Relaxed structures from a DFT study of Re on Si's site in SiO2 (P3221)

They can include metastable forms and reference structures, such as a clean host or a free molecule. Learned potentials proposed many of the starting structures, and made any amorphous part.

A periodic cell (O48ReSi23, charge -1, atomic moments summing to 1.9 μB), relaxed in r2SCAN:
72
Lattice="-4.9196 -8.521 0 -9.8392 0 0 0 0 -10.8317" pbc="T T T"
Si -13.408 -6.271 -10.797
Si -6.065 -1.993 -10.816
O -9.5 -2.058 -10.52
O -6.971 -5.941 -10.318
O -11.926 -6.06 -10.204
O -4.583 -1.782 -10.213
O -9.38 -6.574 -9.693
O -7.075 -2.485 -9.659
O -2.132 -2.537 -9.695
O -4.579 -6.641 -9.597
Si -8.593 -2.153 -9.178
Si -10.875 -6.598 -9.079
Si -6.074 -6.426 -9.05
Si -3.589 -2.269 -9.038
O -11.118 -8.177 -8.796
O -8.769 -0.71 -8.508
O -6.632 -7.804 -8.427
O -4.11 -3.634 -8.356
O -9.088 -3.442 -8.32
O -10.824 -5.468 -7.901
O -6.104 -5.28 -7.906
O -3.501 -1.124 -7.907
Re -12.321 -8.496 -7.313
Si -7.497 -8.499 -7.255
Si -9.983 -4.252 -7.248
Si -5.097 -4.219 -7.208
O -8.427 -7.375 -6.576
O -11.013 -3.211 -6.552
O -5.948 -2.999 -6.57
O -13.754 -7.686 -6.214
O -4.227 -4.976 -6.079
O -9.005 -4.855 -6.101
O -1.676 -0.659 -6.101
O -6.389 -0.377 -5.716
Si -3.718 -6.352 -5.366
Si -8.52 -6.241 -5.434
Si -10.987 -2.032 -5.444
Si -6 -1.907 -5.363
O -12.035 -6.066 -4.866
O -9.489 -1.812 -4.896
O -4.504 -1.831 -4.763
O -7.077 -6.004 -4.744
O -9.547 -6.745 -4.296
O -7.024 -2.48 -4.235
O -2.072 -2.487 -4.188
O -4.593 -6.58 -4.016
Si -11.033 -6.543 -3.7
Si -8.518 -2.238 -3.68
Si -3.552 -2.309 -3.568
Si -6.111 -6.473 -3.533
O -11.538 -7.878 -2.961
O -6.611 -7.901 -2.969
O -9.091 -3.602 -3.041
O -4.123 -3.682 -2.945
O -10.955 -5.402 -2.558
O -8.514 -1.098 -2.531
O -6.115 -5.369 -2.351
O -3.547 -1.17 -2.418
Si -10.044 -4.251 -1.913
Si -5.067 -4.28 -1.773
Si -7.558 -0.005 -1.825
Si -2.617 -0.008 -1.803
O -11.104 -3.186 -1.306
O -8.448 -7.356 -1.187
O -13.41 -7.429 -1.096
O -5.979 -3.13 -1.127
O -9.051 -4.838 -0.779
O -4.084 -4.906 -0.657
O -6.592 -0.662 -0.717
O -1.688 -0.651 -0.648
Si -8.454 -6.164 -0.091
Si -11.039 -2.096 -0.112

A periodic cell (O48ReSi23, charge -1, atomic moments summing to 1.9 μB), relaxed in r2SCAN:
72
Lattice="-4.9196 -8.521 0 -9.8392 0 0 0 0 -10.8317" pbc="T T T"
Si -13.44 -6.294 -10.789
Si -6.112 -1.948 -10.778
O -9.522 -2.008 -10.469
O -7.013 -5.976 -10.313
O -11.971 -6.146 -10.161
O -4.619 -1.73 -10.209
O -2.175 -2.556 -9.763
O -9.43 -6.63 -9.736
O -4.623 -6.743 -9.633
O -7.115 -2.366 -9.586
Si -6.106 -6.49 -9.065
Si -3.611 -2.273 -9.07
Si -8.658 -2.168 -9.105
Si -10.885 -6.626 -9.041
O -11.083 -8.124 -8.516
O -6.654 -7.87 -8.445
O -4.15 -3.655 -8.435
O -9.08 -3.544 -8.357
O -8.969 -0.85 -8.249
O -10.866 -5.455 -7.911
O -6.097 -5.34 -7.926
O -3.499 -1.174 -7.902
Si -10.005 -4.266 -7.251
Si -5.108 -4.242 -7.266
Si -2.606 -0.003 -7.254
Re -12.474 -8.512 -7.186
O -8.4 -7.334 -6.617
O -11.005 -3.184 -6.58
O -5.979 -3.057 -6.615
O -13.937 -7.623 -6.27
O -9.056 -4.858 -6.076
O -4.189 -4.944 -6.139
O -1.752 -0.669 -6.055
O -6.046 -0.382 -6.01
Si -5.95 -1.893 -5.477
Si -3.761 -6.313 -5.393
Si -8.526 -6.244 -5.444
Si -1.183 -2.041 -5.437
O -12.049 -6.143 -4.929
O -9.541 -1.768 -4.871
O -4.49 -1.956 -4.794
O -7.099 -5.971 -4.728
O -9.549 -6.794 -4.323
O -7.042 -2.321 -4.342
O -2.076 -2.569 -4.185
O -4.606 -6.498 -4.026
Si -11.032 -6.556 -3.742
Si -8.514 -2.2 -3.709
Si -3.556 -2.352 -3.57
Si -6.123 -6.432 -3.524
O -9.014 -3.599 -3.07
O -11.547 -7.881 -2.988
O -6.589 -7.879 -2.979
O -4.138 -3.674 -2.859
O -10.941 -5.368 -2.649
O -3.538 -1.156 -2.479
O -8.513 -1.101 -2.518
O -6.133 -5.354 -2.317
Si -10.008 -4.247 -1.969
Si -12.488 -8.507 -1.837
Si -2.613 -0.007 -1.84
Si -5.103 -4.264 -1.703
O -11.04 -3.168 -1.342
O -13.425 -7.386 -1.155
O -8.46 -7.371 -1.22
O -6.037 -3.124 -1.058
O -9.064 -4.865 -0.812
O -1.69 -0.653 -0.684
O -6.622 -0.616 -0.694
O -4.124 -4.897 -0.583
Si -8.485 -6.194 -0.11
Si -11.037 -2.09 -0.134

A periodic cell (O48ReSi23, charge -2, atomic moments summing to 2.7 μB), relaxed in r2SCAN:
72
Lattice="-4.9196 -8.521 0 -9.8392 0 0 0 0 -10.8317" pbc="T T T"
Si -8.534 -6.355 -10.797
Si -13.411 -6.284 -10.82
Si -10.857 -2.008 -10.801
O -4.508 -1.86 -10.257
O -7.086 -6.051 -10.156
O -11.973 -6.011 -10.162
O -9.402 -1.777 -10.176
O -6.997 -2.698 -9.825
O -9.544 -6.864 -9.668
O -4.634 -6.766 -9.704
O -2.05 -2.466 -9.64
Si -11.014 -6.65 -8.981
Si -6.051 -6.491 -8.99
Si -8.343 -2.251 -8.971
Si -3.529 -2.249 -9.035
O -11.55 -8.041 -8.484
O -9.001 -3.656 -8.399
O -6.582 -7.838 -8.29
O -4.022 -3.619 -8.343
O -3.562 -1.056 -7.957
O -10.843 -5.468 -7.876
O -5.941 -5.319 -7.889
Si -9.991 -4.245 -7.258
Re -8.062 -0.442 -7.339
Si -7.617 -8.447 -7.197
Si -5.017 -4.189 -7.197
O -13.484 -7.046 -6.814
O -9.718 -1.08 -6.806
O -8.572 -7.251 -6.676
O -10.996 -3.167 -6.625
O -5.984 -3.036 -6.639
O -9.064 -4.793 -6.024
O -6.593 -0.575 -6.02
O -4.185 -4.711 -5.917
O -2.029 -0.556 -5.889
Si -10.834 -1.839 -5.632
Si -3.63 -6.185 -5.5
Si -8.573 -6.207 -5.444
Si -6.071 -1.964 -5.421
O -7.094 -6.056 -4.81
O -12.022 -6.021 -4.787
O -4.623 -1.784 -4.734
O -9.606 -1.755 -4.532
O -2.062 -2.506 -4.43
O -4.604 -6.784 -4.329
O -9.545 -6.733 -4.261
O -7.082 -2.567 -4.296
Si -6.042 -6.52 -3.673
Si -3.46 -2.294 -3.725
Si -11.018 -6.514 -3.641
Si -8.497 -2.319 -3.56
O -11.493 -7.9 -2.961
O -3.944 -3.684 -3.02
O -6.528 -7.863 -2.937
O -8.946 -3.732 -2.907
O -5.93 -5.357 -2.555
O -10.944 -5.396 -2.467
O -3.399 -1.2 -2.506
O -8.329 -1.244 -2.355
Si -4.946 -4.26 -1.903
Si -9.957 -4.313 -1.794
Si -2.519 -0.051 -1.814
Si -7.444 -0.04 -1.77
O -5.864 -3.08 -1.307
O -8.407 -7.477 -1.128
O -13.322 -7.438 -1.121
O -10.84 -3.14 -1.131
O -4.097 -4.927 -0.694
O -1.556 -0.646 -0.658
O -9.071 -4.998 -0.639
O -6.463 -0.626 -0.629
Si -5.978 -2.058 -0.056

A periodic cell (O48ReSi23, charge -1, atomic moments summing to 1.8 μB), relaxed in r2SCAN:
72
Lattice="-4.9196 -8.521 0 -9.8392 0 0 0 0 -10.8317" pbc="T T T"
Si -13.421 -6.323 -10.784
Si -10.845 -1.976 -10.78
O -4.493 -1.882 -10.321
O -11.972 -6.044 -10.154
O -7.041 -6.023 -10.155
O -9.376 -1.739 -10.179
O -9.504 -6.865 -9.755
O -6.954 -2.667 -9.769
O -4.614 -6.8 -9.632
O -2.032 -2.441 -9.616
Si -3.539 -2.255 -9.068
Si -10.944 -6.643 -9.028
Si -6.05 -6.484 -8.966
Si -8.303 -2.171 -8.987
O -11.439 -8.053 -8.486
O -4.033 -3.62 -8.363
O -6.627 -7.812 -8.267
O -8.947 -3.533 -8.319
O -3.591 -1.075 -7.969
O -10.742 -5.452 -7.938
O -5.935 -5.327 -7.845
Re -8.029 -0.276 -7.371
Si -9.926 -4.246 -7.254
O -9.623 -0.918 -7.29
Si -7.621 -8.501 -7.198
Si -5.027 -4.157 -7.201
O -13.223 -6.905 -6.819
O -5.982 -2.984 -6.657
O -8.576 -7.364 -6.572
O -10.969 -3.194 -6.594
O -9.027 -4.838 -6.031
O -1.922 -0.685 -5.969
O -6.631 -0.534 -5.992
O -4.192 -4.654 -5.905
Si -3.571 -6.089 -5.465
Si -1.212 -2.049 -5.454
Si -8.57 -6.248 -5.404
Si -6.101 -1.937 -5.423
O -7.085 -6.099 -4.792
O -12.013 -5.88 -4.685
O -9.625 -1.792 -4.733
O -4.668 -1.766 -4.687
O -4.591 -6.807 -4.408
O -7.13 -2.555 -4.326
O -2.178 -2.609 -4.278
O -9.558 -6.709 -4.212
Si -6.02 -6.606 -3.69
Si -11.02 -6.48 -3.572
Si -8.561 -2.3 -3.635
Si -3.602 -2.317 -3.605
O -6.496 -7.999 -3.025
O -11.544 -7.882 -2.972
O -9.047 -3.686 -2.967
O -4.073 -3.721 -2.969
O -5.928 -5.511 -2.503
O -8.441 -1.183 -2.467
O -10.927 -5.418 -2.354
O -3.45 -1.209 -2.428
Si -5.024 -4.357 -1.838
Si -9.948 -4.281 -1.766
Si -7.503 -0.053 -1.805
Si -2.5 -0.053 -1.824
O -5.969 -3.191 -1.265
O -8.325 -7.389 -1.211
O -13.357 -7.471 -1.092
O -10.832 -3.114 -1.101
O -6.511 -0.7 -0.706
O -4.127 -4.966 -0.641
O -8.983 -4.915 -0.644
O -1.557 -0.62 -0.64
Si -5.984 -2.091 -0.078
Si -8.47 -6.306 -0.015

A periodic cell (O48ReSi23, charge -3, atomic moments summing to 1.8 μB), relaxed in r2SCAN:
72
Lattice="-4.9196 -8.521 0 -9.8392 0 0 0 0 -10.8317" pbc="T T T"
Si -13.401 -6.273 -10.819
Si -8.516 -6.339 -10.778
Si -10.815 -2.048 -10.797
O -4.514 -1.889 -10.259
O -11.973 -5.964 -10.159
O -9.358 -1.889 -10.191
O -7.076 -6.024 -10.124
O -6.985 -2.769 -9.805
O -9.555 -6.827 -9.668
O -4.63 -6.736 -9.702
O -2.048 -2.476 -9.657
Si -11.036 -6.653 -8.974
Si -6.034 -6.463 -8.962
Si -3.52 -2.259 -9.044
Si -8.299 -2.284 -8.87
O -11.597 -8.055 -8.563
O -9.024 -3.747 -8.443
O -6.592 -7.808 -8.285
O -3.979 -3.626 -8.325
O -3.553 -1.04 -7.996
O -5.905 -5.307 -7.851
O -10.871 -5.507 -7.829
Re -8.146 -0.483 -7.46
Si -9.998 -4.266 -7.263
Si -7.631 -8.434 -7.206
Si -4.97 -4.178 -7.159
O -13.45 -7.028 -6.783
O -9.816 -1.009 -6.823
O -8.588 -7.232 -6.7
O -10.991 -3.173 -6.638
O -5.921 -3.016 -6.632
O -6.624 -0.513 -6.063
O -9.081 -4.799 -6.005
O -4.151 -4.691 -5.868
O -2.103 -0.547 -5.876
Si -10.847 -1.81 -5.677
Si -3.596 -6.184 -5.481
Si -6.119 -1.893 -5.476
Si -8.576 -6.216 -5.446
O -7.089 -6.08 -4.819
O -12.003 -6.001 -4.731
O -4.688 -1.74 -4.706
O -2.107 -2.505 -4.483
O -9.66 -1.732 -4.526
O -9.527 -6.763 -4.254
O -4.581 -6.757 -4.291
O -7.122 -2.544 -4.348
Si -3.491 -2.269 -3.757
Si -6.034 -6.516 -3.672
Si -10.996 -6.542 -3.62
Si -8.52 -2.297 -3.594
O -3.956 -3.664 -3.032
O -11.469 -7.921 -2.928
O -6.51 -7.854 -2.919
O -8.956 -3.715 -2.927
O -5.955 -5.341 -2.56
O -3.377 -1.193 -2.513
O -10.895 -5.439 -2.436
O -8.345 -1.231 -2.375
Si -4.952 -4.25 -1.92
Si -9.934 -4.316 -1.796
Si -7.446 -0.059 -1.755
Si -2.488 -0.066 -1.799
O -5.868 -3.081 -1.311
O -8.36 -7.491 -1.083
O -13.308 -7.443 -1.105
O -10.859 -3.175 -1.14
O -9.014 -4.989 -0.662
O -4.096 -4.933 -0.725
O -1.512 -0.678 -0.662
O -6.485 -0.664 -0.612
Si -6 -2.095 -0.03

A periodic cell (O48ReSi23, charge -3, atomic moments summing to 3.5 μB), relaxed in r2SCAN:
72
Lattice="-4.9196 -8.521 0 -9.8392 0 0 0 0 -10.8317" pbc="T T T"
Si -13.363 -6.286 -10.825
Si -8.515 -6.323 -10.793
O -9.418 -1.919 -10.337
O -11.924 -6.067 -10.155
O -7.068 -5.992 -10.166
O -4.52 -1.871 -10.21
O -7.025 -2.747 -9.874
O -4.629 -6.648 -9.719
O -2.064 -2.514 -9.654
O -9.477 -6.86 -9.642
Si -10.949 -6.664 -8.958
Si -6.034 -6.409 -8.981
Si -8.389 -2.228 -9.049
Si -3.515 -2.241 -9.003
O -11.397 -8.069 -8.435
O -9.031 -3.633 -8.423
O -6.539 -7.767 -8.29
O -4.016 -3.579 -8.267
O -3.476 -1.018 -7.97
O -10.821 -5.465 -7.872
O -5.977 -5.227 -7.885
Re -8.068 -0.422 -7.52
Si -9.994 -4.216 -7.26
Si -7.547 -8.409 -7.19
Si -5.058 -4.115 -7.142
O -13.503 -6.987 -6.92
O -9.691 -1.186 -6.765
O -8.533 -7.226 -6.689
O -11.037 -3.203 -6.59
O -5.999 -2.929 -6.615
O -9.047 -4.775 -6.036
O -4.26 -4.71 -5.872
O -1.977 -0.499 -5.872
Si -10.772 -1.819 -5.652
O -6.805 -0.512 -5.734
Si -3.66 -6.208 -5.563
Si -8.578 -6.193 -5.452
Si -6.156 -1.889 -5.348
O -12.068 -6.037 -4.804
O -7.121 -6.042 -4.768
O -4.664 -1.751 -4.715
O -2.083 -2.456 -4.458
O -4.63 -6.842 -4.398
O -9.629 -1.79 -4.442
O -9.579 -6.744 -4.306
O -7.072 -2.684 -4.233
Si -3.473 -2.257 -3.754
Si -11.055 -6.556 -3.682
Si -6.028 -6.537 -3.686
Si -8.488 -2.364 -3.529
O -3.916 -3.664 -3.049
O -11.499 -7.922 -2.949
O -6.511 -7.868 -2.925
O -8.962 -3.771 -2.868
O -5.854 -5.387 -2.558
O -10.963 -5.449 -2.494
O -3.428 -1.171 -2.514
O -8.299 -1.291 -2.319
Si -4.879 -4.269 -1.925
Si -10.016 -4.348 -1.804
Si -7.429 -0.073 -1.755
Si -2.528 -0.045 -1.82
O -5.801 -3.112 -1.293
O -10.973 -3.202 -1.192
O -13.311 -7.48 -1.091
O -8.379 -7.438 -1.133
O -3.979 -4.93 -0.75
O -1.599 -0.682 -0.659
O -9.14 -4.996 -0.616
O -6.422 -0.649 -0.631
Si -10.91 -2.075 -0.024
Si -5.97 -2.091 -0.048

A periodic cell (O108ReSi53, charge +3), relaxed in r2SCAN:
162
Lattice="7.3794 -4.2605 -10.8317 0 8.521 -10.8317 7.3794 4.2605 10.8317" pbc="T T T"
O 8.638 5.485 -17.313
O 5.764 3.656 -16.9
Si 6.247 2.262 -16.253
O 7.758 2.511 -15.676
O 7.688 6.121 -14.985
Si 8.649 1.99 -14.417
Si 11.189 6.246 -14.411
Si 6.169 6.293 -14.378
O 10.585 4.861 -13.858
O 8.109 0.612 -13.81
O 5.712 4.876 -13.787
O 8.73 3.126 -13.284
O 11.211 7.361 -13.258
O 6.247 7.41 -13.223
Si 7.167 0 -12.637
Si 4.763 4.246 -12.633
Si 9.678 4.267 -12.641
O 6.256 1.163 -12.006
O 3.832 5.422 -12.016
O 8.765 5.432 -12.014
O 8.107 -0.613 -11.462
O 10.637 3.653 -11.501
O 8.178 7.923 -11.474
O 13.089 7.905 -11.485
O 5.682 3.661 -11.446
O 3.203 7.92 -11.416
Si 8.648 -1.99 -10.857
Si 3.809 6.536 -10.863
Si 13.548 6.489 -10.894
Si 6.223 2.272 -10.827
Si 8.709 6.541 -10.835
O 7.7 2.51 -10.227
O 5.234 6.791 -10.176
O 10.172 6.768 -10.199
O 10.16 1.755 -9.695
O 7.706 6.034 -9.67
O 12.624 6.012 -9.669
O 7.758 -2.512 -9.597
O 5.25 1.756 -9.643
O 2.811 6.012 -9.649
Si 1.281 5.981 -9.249
Si 8.7 2.017 -9.059
Si 6.247 -2.262 -9.02
Si 3.775 1.978 -9.031
Si 6.255 6.269 -9.025
Si 11.157 6.253 -9.025
O 8.162 0.624 -8.427
O 5.699 4.891 -8.395
O 10.64 4.864 -8.4
O 8.177 9.135 -8.395
O 13.144 9.125 -8.371
O 3.283 9.216 -8.441
O 1.256 7.296 -7.959
O 3.829 3.108 -7.866
O 8.762 3.112 -7.876
O 6.285 7.386 -7.853
O 11.247 7.369 -7.858
O 6.333 -1.159 -7.836
Si 7.204 0.067 -7.265
Si 4.793 4.224 -7.247
Si 9.696 4.261 -7.235
Re 2.245 8.518 -7.222
Si 7.255 8.52 -7.221
Si 12.169 8.521 -7.22
O 6.276 1.187 -6.598
O 11.209 1.154 -6.577
O 3.826 5.388 -6.586
O 8.762 5.419 -6.613
O 13.713 5.42 -6.607
O 6.284 9.655 -6.59
O 11.247 9.674 -6.582
O 8.184 -0.512 -6.071
O 10.622 3.657 -6.054
O 3.261 -0.604 -6.042
O 0.781 3.635 -6.015
O 5.697 3.67 -6.034
O 3.282 7.827 -6.001
O 8.174 7.905 -6.046
Si 3.777 -1.992 -5.415
Si 1.321 2.243 -5.383
Si 6.233 2.28 -5.4
Si 11.154 2.283 -5.411
Si 8.74 6.522 -5.435
Si 3.872 6.289 -5.279
Si 8.66 -1.721 -5.192
O 5.244 -1.751 -4.77
O 10.19 -1.753 -4.793
O 7.7 2.5 -4.775
O 12.629 2.504 -4.799
O 10.21 6.752 -4.813
O 2.78 2.506 -4.747
O 5.294 6.708 -4.745
O 5.234 10.251 -4.267
O 5.242 1.757 -4.238
O 10.164 1.755 -4.246
O 2.766 5.997 -4.194
O 7.769 5.997 -4.245
O 12.661 6.027 -4.234
O 10.171 10.273 -4.243
Si 3.784 1.987 -3.589
Si 8.703 1.999 -3.608
Si 13.602 1.988 -3.615
Si 6.335 6.204 -3.571
Si 11.175 6.244 -3.618
Si 8.708 10.501 -3.608
O 8.176 0.577 -3.018
O 13.063 0.598 -2.997
O 5.742 4.826 -2.993
O 10.64 4.861 -2.985
O 8.177 9.119 -2.966
O 3.258 0.607 -2.941
O 11.217 7.365 -2.451
O 3.862 3.101 -2.415
O 8.766 3.098 -2.424
O 13.636 3.096 -2.436
O 6.345 7.319 -2.417
O 8.762 11.612 -2.431
Si 2.297 -0.006 -1.802
Si 7.249 0.017 -1.808
Si 12.142 0.015 -1.809
Si 4.797 4.26 -1.805
Si 9.707 4.26 -1.805
Si 7.247 8.504 -1.802
O 1.35 1.136 -1.159
O 6.346 1.203 -1.194
O 11.218 1.158 -1.161
O 3.862 5.42 -1.195
O 8.766 5.424 -1.185
O 6.246 9.633 -1.218
O 5.741 3.694 -0.616
O 10.639 3.659 -0.624
O 8.174 7.943 -0.592
Si 6.335 2.317 -0.038
Si 11.175 2.277 0.008
Si 3.784 6.534 -0.021
Si 8.703 6.522 -0.002
O 7.687 10.921 0.545
O 2.765 2.524 0.583
O 7.769 2.522 0.635
O 12.662 2.492 0.624
O 5.242 6.764 0.628
O 10.164 6.767 0.636
O 5.293 1.812 1.135
O 10.211 1.768 1.204
O 7.701 6.021 1.166
Si 3.871 2.233 1.668
Si 8.741 1.998 1.825
Si 6.233 6.242 1.789
O 5.698 4.851 2.423
O 10.624 4.864 2.445
O 8.187 9.032 2.462
O 3.824 3.135 2.974
O 8.763 3.102 3.002
O 6.274 7.336 2.987
Si 4.793 4.297 3.635
Si 9.697 4.26 3.624
Si 7.204 8.455 3.654
O 8.763 5.409 4.265
O 5.697 3.628 4.783
Si 6.255 2.251 5.413
O 7.706 2.486 6.057
O 7.7 6.009 6.616

A periodic cell (O108ReSi53, charge +1, atomic moments summing to 1.9 μB), relaxed in r2SCAN:
162
Lattice="7.3794 -4.2605 -10.8317 0 8.521 -10.8317 7.3794 4.2605 10.8317" pbc="T T T"
O 8.449 5.48 -17.329
O 5.745 3.632 -16.898
Si 6.262 2.245 -16.262
O 7.756 2.477 -15.665
O 7.689 6.153 -14.939
Si 11.138 6.252 -14.469
Si 8.69 1.975 -14.435
Si 6.183 6.317 -14.366
O 8.125 0.609 -13.808
O 5.688 4.914 -13.758
O 10.6 4.877 -13.827
O 8.743 3.117 -13.296
O 11.169 7.394 -13.33
O 6.214 7.439 -13.208
Si 7.18 0.002 -12.642
Si 4.749 4.264 -12.612
Si 9.675 4.266 -12.647
O 6.256 1.157 -12.004
O 3.796 5.394 -11.96
O 8.747 5.416 -12.006
O 8.119 -0.607 -11.473
O 10.619 3.65 -11.491
O 3.219 7.906 -11.45
O 8.163 7.92 -11.474
O 13.057 7.867 -11.519
O 5.687 3.657 -11.448
Si 8.688 -1.97 -10.843
Si 6.218 2.267 -10.828
Si 3.759 6.529 -10.814
Si 8.69 6.534 -10.839
O 7.693 2.495 -10.218
O 5.214 6.77 -10.172
O 10.152 6.769 -10.202
O 10.152 1.753 -9.693
O 7.688 6.027 -9.675
O 12.609 6.002 -9.692
O 7.755 -2.471 -9.611
O 5.236 1.768 -9.645
O 2.764 6.059 -9.608
Si 1.237 6.134 -9.122
Si 6.26 -2.245 -9.016
Si 3.77 2 -9.014
Si 8.694 2.005 -9.05
Si 6.236 6.263 -9.023
Si 11.156 6.262 -9.04
O 3.309 9.131 -8.593
O 8.166 0.627 -8.393
O 5.7 4.885 -8.378
O 10.635 4.877 -8.403
O 8.185 9.136 -8.393
O 13.128 9.149 -8.377
O 6.301 -1.123 -7.85
O 3.823 3.127 -7.852
O 8.757 3.123 -7.886
O 1.102 7.285 -7.92
O 6.304 7.381 -7.856
O 11.249 7.382 -7.878
Si 7.207 0.057 -7.228
Si 4.761 4.268 -7.22
Si 9.698 4.262 -7.241
Re 2.261 8.529 -7.209
Si 7.257 8.519 -7.221
Si 12.182 8.521 -7.222
O 11.199 1.129 -6.592
O 6.267 1.206 -6.608
O 3.816 5.436 -6.59
O 8.773 5.416 -6.603
O 13.685 5.387 -6.6
O 6.305 9.659 -6.588
O 11.251 9.663 -6.566
O 0.787 3.634 -6.057
O 10.627 3.639 -6.075
O 3.26 -0.614 -6.04
O 8.134 -0.513 -6.016
O 5.675 3.683 -6.023
O 8.181 7.901 -6.046
O 3.347 7.916 -5.865
Si 3.78 -1.999 -5.404
Si 1.315 2.257 -5.399
Si 6.218 2.291 -5.407
Si 11.145 2.257 -5.431
Si 8.741 6.52 -5.425
Si 8.611 -1.869 -5.317
Si 3.837 6.424 -5.32
O 10.146 -1.812 -4.852
O 5.235 -1.742 -4.753
O 2.771 2.51 -4.752
O 7.684 2.516 -4.776
O 12.611 2.491 -4.802
O 5.31 6.671 -4.763
O 10.212 6.756 -4.807
O 10.145 1.753 -4.265
O 5.217 10.27 -4.272
O 5.231 1.759 -4.244
O 2.8 5.961 -4.188
O 7.779 5.988 -4.236
O 12.665 6.025 -4.236
O 10.155 10.277 -4.242
Si 3.775 1.995 -3.592
Si 8.689 2.003 -3.617
Si 13.596 1.995 -3.621
Si 6.322 6.187 -3.592
Si 11.187 6.254 -3.616
Si 8.693 10.511 -3.605
O 3.24 0.615 -2.953
O 8.157 0.609 -2.992
O 13.069 0.605 -2.997
O 5.761 4.809 -2.982
O 10.652 4.874 -2.977
O 8.17 9.124 -2.969
O 3.86 3.103 -2.415
O 8.777 3.111 -2.443
O 13.635 3.11 -2.449
O 6.342 7.306 -2.436
O 11.223 7.375 -2.45
O 8.746 11.631 -2.44
Si 2.295 -0.001 -1.798
Si 7.228 0.034 -1.797
Si 12.125 -0.002 -1.837
Si 4.799 4.261 -1.803
Si 9.717 4.261 -1.807
Si 7.235 8.491 -1.812
O 11.218 1.148 -1.17
O 6.34 1.222 -1.175
O 3.859 5.423 -1.2
O 8.778 5.411 -1.17
O 6.23 9.611 -1.228
O 1.364 1.148 -1.148
O 10.649 3.647 -0.634
O 5.749 3.712 -0.616
O 8.162 7.913 -0.618
Si 6.184 10.733 -0.071
Si 6.313 2.333 -0.011
Si 11.184 2.264 0.001
Si 3.774 6.529 -0.022
Si 8.691 6.517 0.006
O 7.682 10.918 0.519
O 7.77 2.531 0.634
O 12.662 2.488 0.619
O 2.797 2.574 0.572
O 5.231 6.762 0.629
O 10.147 6.763 0.654
O 5.299 1.838 1.154
O 10.208 1.762 1.191
O 7.683 6.003 1.163
Si 3.826 2.096 1.706
Si 8.74 1.997 1.816
Si 6.216 6.229 1.793
O 5.672 4.837 2.41
O 8.131 9.032 2.394
O 10.633 4.877 2.461
O 3.813 3.08 2.979
O 8.778 3.102 2.993
O 6.264 7.315 2.993
Si 4.759 4.25 3.607
Si 9.703 4.258 3.628
Si 7.207 8.465 3.609
O 8.762 5.399 4.27
O 5.699 3.633 4.764
Si 6.238 2.256 5.41
O 7.69 2.493 6.061
O 7.691 6.026 6.599
